Tetragonal HfZrCrN3 from first principles

The starting structure is that of HfN (Fm-3m), with 1/3 of the Hf replaced by Zr and 1/3 of the Hf replaced by Cr in one ordered arrangement.

Method
The geometry is from PBE (420 eV cutoff) under symmetry constraints. Values from the machine-learned potential PET-OMat-S follow a separate relaxation.

Computing times, on virtual CPUs of a shared Intel Xeon (Granite Rapids) server
Method | k-points | One run
PBE | 11×11×11 | 2.5 min on 2 CPUs
PET-OMat-S | n/a | under 1 s on 1 CPU
One run is the wall time to compute the 6-atom cell from scratch, at fixed geometry with those k-points, plus any analysis of its bands, orbitals and charges, which differs between methods.

The density of states is a broadened average over interpolated bands, and can be 20% or more from the value at the Fermi level itself. Bulk HfZrCrN3 was computed with parallel spins. At its relaxed geometry under PBE, the lower of two antiparallel starts ends within 15 meV per magnetic atom, so the true order is left open.

Structure
The crystal is tetragonal (I4mm). Its primitive cell in extended XYZ format, in Å:
6
Lattice="0 -3.1819 0 -3.1819 0 0 1.5909 -1.5909 -6.6615" pbc="T T T"
N 0 -3.182 -2.197
N -1.591 -1.591 -4.414
N -1.591 -1.591 -0.055
Cr -1.591 -1.591 -2.238
Zr 0 -3.182 -4.302
Hf 0 -3.182 -0.117

Properties
Formation energy (eV/atom): PBE gives −1.260, PET-OMat-S gives −1.342
Spin moment per atom (μB): PBE gives 0.43
Volume per atom (Å³): PBE gives 11.24, PET-OMat-S gives 11.12
Bulk modulus (GPa): PBE gives 226, PET-OMat-S gives 232
Density of states at E_F (states/eV per atom): PBE gives 0.34
Shear modulus (GPa): PBE gives 139, PET-OMat-S gives 128
Debye temperature from elasticity (K): PBE gives 581, PET-OMat-S gives 558

It has no band gap in PBE.

Stability
At 0 K, PET-OMat-S finds no imaginary vibration in a supercell of 24 atoms.